Relaxed structures: AuGaSe2

One point defect at a time was put into AuGaSe2: Ga vacancy; Se vacancy; Au-on-Se antisite. The perfect cell has 32 atoms. Its lattice was held, and the atoms relaxed.

AuGaSe2 (P42/m), relaxed in r2SCAN:
{"group": "P4_2/m", "cell": {"a": 6.203, "c": 6.402}, "sites": [["Au", "2c", 0, 0.5, 0], ["Ga", "2e", 0, 0, 0.25], ["Se", "4j", 0.1866, 0.2339, 0.5]]}

AuGaSe2 (P42/m), relaxed in PBEsol:
{"group": "P4_2/m", "cell": {"a": 6.048, "c": 6.378}, "sites": [["Au", "2c", 0, 0.5, 0], ["Ga", "2e", 0, 0, 0.25], ["Se", "4j", 0.1854, 0.2458, 0.5]]}

AuGaSe2 (P42/m), relaxed in r2SCAN+D3(BJ):
{"group": "P4_2/m", "cell": {"a": 5.99, "c": 6.378}, "sites": [["Au", "2c", 0, 0.5, 0], ["Ga", "2e", 0, 0, 0.25], ["Se", "4j", 0.1827, 0.2507, 0.5]]}

A neutral Ga vacancy in AuGaSe2 (P42/m), 32-atom cell, spin-polarized, relaxed in r2SCAN:
31
Lattice="6.203 6.203 6.4017 -6.203 6.203 -6.4017 -6.203 -6.203 6.4017" pbc="T T T"
Au -3.209 5.763 -3.251
Se -4.883 4.044 -3.066
Ga -6.202 5.753 -1.95
Se -10.463 1.566 -0.378
Se -4.893 7.136 -0.321
Au -6.383 3.09 0.01
Se -4.906 1.169 0.107
Se -1.389 5.04 0.107
Au 0.367 9.835 0.815
Ga -6.354 -0.048 1.662
Ga 0.003 6.283 1.668
Se -0.934 0.86 2.44
Au -3.084 -0.043 3.063
Se -7.735 1.341 3.155
Se -5.253 4.768 3.248
Se 1.23 4.867 3.245
Au -3.243 6.135 3.202
Se -1.3 7.588 3.272
Se -5.138 -1.271 3.384
Ga -6.396 0.229 4.883
Ga -0.062 6.184 4.857
Se -1.606 -1.16 6.243
Au -0.081 2.911 6.207
Au -5.894 -2.915 6.323
Se -1.463 4.897 6.402
Se -4.926 1.445 6.486
Se 5.122 5.558 6.874
Ga -0.119 -0.032 7.887
Se -1.082 1.544 9.557
Au -3.03 0.117 9.663
Ga 0.27 0.344 11.282

A neutral Ga vacancy in AuGaSe2 (P42/m), 32-atom cell, spin-polarized, relaxed in PBEsol:
31
Lattice="6.0478 6.0478 6.3783 -6.0478 6.0478 -6.3783 -6.0478 -6.0478 6.3783" pbc="T T T"
Au -3.126 5.622 -3.222
Se -4.767 3.876 -3.06
Ga -6.074 5.619 -1.972
Se -10.114 1.52 -0.373
Se -4.717 6.942 -0.336
Au -6.224 3.029 -0.02
Se -4.719 1.143 0.113
Se -1.425 4.896 0.111
Au 0.396 9.593 0.851
Ga -6.193 -0.046 1.67
Ga 0.004 6.106 1.669
Se -0.879 0.918 2.387
Au -2.984 -0.042 3.051
Se -7.544 1.38 3.153
Se -5.162 4.575 3.218
Se 1.201 4.669 3.25
Au -3.198 5.993 3.213
Se -1.275 7.455 3.263
Se -5.001 -1.308 3.39
Ga -6.238 0.224 4.875
Ga -0.068 6.025 4.852
Se -1.652 -1.113 6.196
Au -0.089 2.833 6.195
Au -5.734 -2.846 6.297
Se -1.506 4.779 6.4
Se -4.731 1.393 6.469
Se 4.971 5.432 6.841
Ga -0.136 -0.029 7.841
Se -1.043 1.578 9.513
Au -2.955 0.122 9.62
Ga 0.276 0.333 11.23

A neutral Ga vacancy in AuGaSe2 (P42/m), 32-atom cell, spin-polarized, relaxed in r2SCAN+D3(BJ):
31
Lattice="5.9898 5.9898 6.3783 -5.9898 5.9898 -6.3783 -5.9898 -5.9898 6.3783" pbc="T T T"
Au -3.115 5.634 -3.315
Se -4.707 3.854 -3.081
Ga -5.998 5.565 -1.924
Se -9.955 1.501 -0.306
Se -4.632 6.852 -0.277
Au -6.174 2.985 -0.01
Se -4.648 1.102 0.066
Se -1.446 4.856 0.077
Au 0.347 9.51 0.767
Ga -6.143 -0.029 1.638
Ga 0.006 6.03 1.633
Se -0.851 0.955 2.45
Au -2.976 0.015 3.101
Se -7.447 1.443 3.126
Se 1.164 4.57 3.221
Au -3.152 5.859 3.171
Se -1.267 7.381 3.218
Se -5.139 4.472 3.278
Se -4.981 -1.304 3.355
Ga -6.196 0.23 4.845
Ga -0.082 5.949 4.814
Se -1.655 -1.084 6.228
Au -0.088 2.797 6.203
Au -5.667 -2.824 6.344
Se -4.661 1.369 6.435
Se -1.527 4.739 6.376
Se 4.884 5.443 6.871
Ga -0.127 -0.052 7.894
Au -2.917 0.079 9.647
Se -1.012 1.563 9.561
Ga 0.325 0.338 11.281

A neutral Se vacancy in AuGaSe2 (P42/m), 32-atom cell, relaxed in r2SCAN:
31
Lattice="6.203 6.203 6.4017 -6.203 6.203 -6.4017 -6.203 -6.203 6.4017" pbc="T T T"
Se -5.131 5.064 -3.486
Se -4.688 1.137 0
Au -0.1 2.294 0
Au -6.091 3.117 0
Se -1.185 4.668 0
Se -4.696 7.371 0
Au -0.073 9.28 0
Ga -0.304 0.309 1.474
Ga -6.129 -0.037 1.606
Ga 0.075 6.022 1.59
Se -4.973 -1.564 3.149
Au -9.307 0.152 3.081
Se -1.03 7.581 3.135
Au -3.131 0.007 3.256
Se -7.233 1.378 3.267
Se -1.322 1.607 3.342
Se 1.23 4.639 3.253
Au -3.104 6.355 3.321
Se -5.131 5.064 3.486
Ga -6.128 -0.181 4.811
Ga 0.017 0.101 4.759
Ga 0.074 6.166 4.796
Se -1.333 -1.147 6.402
Se -4.802 1.131 6.402
Au 0.054 3.112 6.402
Se 4.626 4.985 6.402
Se -1.405 5.055 6.402
Ga 0.017 0.101 8.045
Au -3.131 0.007 9.548
Se -1.322 1.607 9.462
Ga -0.304 0.309 11.33

A neutral Se vacancy in AuGaSe2 (P42/m), 32-atom cell, relaxed in PBEsol:
31
Lattice="6.0478 6.0478 6.3783 -6.0478 6.0478 -6.3783 -6.0478 -6.0478 6.3783" pbc="T T T"
Se -5.012 4.881 -3.502
Se -4.48 1.096 0
Au -0.199 2.285 0
Au -5.925 3.03 0
Se -1.245 4.604 0
Se -4.498 7.174 0
Au -0.054 9.022 0
Ga -0.352 0.294 1.463
Ga -5.96 -0.038 1.6
Ga 0.099 5.878 1.591
Se -4.842 -1.603 3.133
Au -9.067 0.155 3.059
Se -0.979 7.463 3.123
Au -3.043 0.005 3.241
Se 1.205 4.445 3.245
Se -7.027 1.416 3.256
Se -1.286 1.646 3.347
Au -3.02 6.203 3.319
Se -5.012 4.881 3.502
Ga 0.032 0.095 4.737
Ga -5.949 -0.17 4.788
Ga 0.087 6.01 4.778
Se -1.354 -1.119 6.378
Se -4.57 1.09 6.378
Au 0.055 3.026 6.378
Se 4.414 4.799 6.378
Se -1.428 4.937 6.378
Ga 0.032 0.095 8.019
Se -1.286 1.646 9.41
Au -3.043 0.005 9.516
Ga -0.352 0.294 11.293

A neutral Se vacancy in AuGaSe2 (P42/m), 32-atom cell, relaxed in r2SCAN+D3(BJ):
31
Lattice="5.9898 5.9898 6.3783 -5.9898 5.9898 -6.3783 -5.9898 -5.9898 6.3783" pbc="T T T"
Se -4.977 4.789 -3.464
Se -4.423 1.084 0
Au -0.099 2.244 0
Au -5.878 3.019 0
Se -1.259 4.561 0
Se -4.432 7.094 0
Au -0.044 8.934 0
Ga -0.319 0.274 1.472
Ga -5.906 -0.038 1.602
Ga 0.086 5.825 1.586
Se -4.817 -1.617 3.144
Au -8.987 0.16 3.067
Se -0.955 7.424 3.127
Au -3.014 -0.003 3.235
Se 1.173 4.373 3.235
Se -6.945 1.434 3.251
Se -1.264 1.656 3.325
Au -2.998 6.15 3.311
Se -4.977 4.789 3.464
Ga 0.018 0.104 4.742
Ga -5.903 -0.165 4.792
Ga 0.084 5.952 4.777
Se -1.39 -1.081 6.378
Se -4.493 1.058 6.378
Au 0.049 3.007 6.378
Se 4.354 4.767 6.378
Se -1.453 4.917 6.378
Ga 0.018 0.104 8.014
Se -1.264 1.656 9.431
Au -3.014 -0.003 9.522
Ga -0.319 0.274 11.285

A neutral Au-on-Se antisite in AuGaSe2 (P42/m), 32-atom cell, spin-polarized, relaxed in r2SCAN:
32
Lattice="6.203 6.203 6.4017 -6.203 6.203 -6.4017 -6.203 -6.203 6.4017" pbc="T T T"
Se -5.178 4.836 -3.028
Au -3.172 6.201 -3.031
Au -10.143 0.461 0
Se -4.914 1.299 0
Au -6.416 3.202 0
Se -0.927 4.433 0
Ga 0.207 0.254 1.634
Ga 0.158 5.956 1.597
Ga -6.299 0.153 1.655
Se -1.165 7.558 2.931
Se -5.027 -1.49 2.957
Au -3.141 0.037 3.008
Se -5.178 4.836 3.028
Au -3.172 6.201 3.031
Se -1.291 1.583 3.174
Se 1.176 4.713 3.444
Au 3.062 6.24 3.394
Se -7.368 1.355 3.47
Ga -0.096 6.356 4.747
Ga -6.045 -0.247 4.805
Ga -0.234 0.131 4.808
Au -5.673 -3.797 6.402
Se -1.672 -1.063 6.402
Se -4.722 1.066 6.402
Se 1.085 1.443 6.402
Au -6.015 3.135 6.402
Au -0.528 3.253 6.402
Se 5.061 5.168 6.402
Se -1.7 5.402 6.402
Ga -0.234 0.131 7.995
Se -1.291 1.583 9.629
Ga 0.207 0.254 11.169

A neutral Au-on-Se antisite in AuGaSe2 (P42/m), 32-atom cell, spin-polarized, relaxed in PBEsol:
32
Lattice="6.0478 6.0478 6.3783 -6.0478 6.0478 -6.3783 -6.0478 -6.0478 6.3783" pbc="T T T"
Au -3.18 6.059 -3.225
Se -5.111 4.592 -3.071
Au -9.869 0.423 0
Se -4.648 1.263 0
Au -6.195 3.115 0
Se -1.016 4.32 0
Ga -6.075 0.154 1.649
Ga 0.186 0.266 1.639
Ga 0.098 5.828 1.594
Se -4.865 -1.496 2.996
Se -1.191 7.417 2.978
Au -3.038 0.081 3.054
Se -5.111 4.592 3.071
Se -1.213 1.641 3.214
Au -3.18 6.059 3.225
Au 3.01 6.128 3.325
Se -7.239 1.37 3.401
Se 1.183 4.552 3.383
Ga -0.027 6.202 4.73
Ga -5.95 -0.22 4.784
Ga -0.201 0.087 4.791
Au -5.558 -3.683 6.378
Se -1.68 -1.062 6.378
Se -4.604 1.079 6.378
Se 1.206 1.315 6.378
Au -5.934 3.1 6.378
Au -0.401 3.116 6.378
Se 4.819 5.107 6.378
Se -1.609 5.225 6.378
Ga -0.201 0.087 7.965
Se -1.213 1.641 9.542
Ga 0.186 0.266 11.117

A neutral Au-on-Se antisite in AuGaSe2 (P42/m), 32-atom cell, spin-polarized, relaxed in r2SCAN+D3(BJ):
32
Lattice="5.9898 5.9898 6.3783 -5.9898 5.9898 -6.3783 -5.9898 -5.9898 6.3783" pbc="T T T"
Se -5.034 4.563 -3.104
Au -3.081 6.005 -3.143
Au -9.801 0.497 0
Se -4.537 1.173 0
Au -6.099 3.027 0
Se -1.115 4.374 0
Ga -5.998 0.117 1.647
Ga 0.134 0.298 1.634
Ga 0.093 5.798 1.589
Se -4.865 -1.552 3.034
Se -1.109 7.409 3.004
Au -3.034 0.033 3.088
Se -5.034 4.563 3.104
Au -3.081 6.005 3.143
Se -1.24 1.635 3.262
Se 1.124 4.438 3.344
Au 2.956 6.023 3.291
Se -7.099 1.42 3.374
Ga -0.008 6.107 4.731
Ga -5.897 -0.192 4.789
Ga -0.187 0.068 4.793
Au -5.563 -3.568 6.378
Se -1.654 -1.096 6.378
Se -4.525 1.071 6.378
Se 1.25 1.259 6.378
Au -5.891 3.084 6.378
Au -0.374 3.063 6.378
Se 4.705 5.076 6.378
Se -1.61 5.171 6.378
Ga -0.187 0.068 7.963
Se -1.24 1.635 9.495
Ga 0.134 0.298 11.123
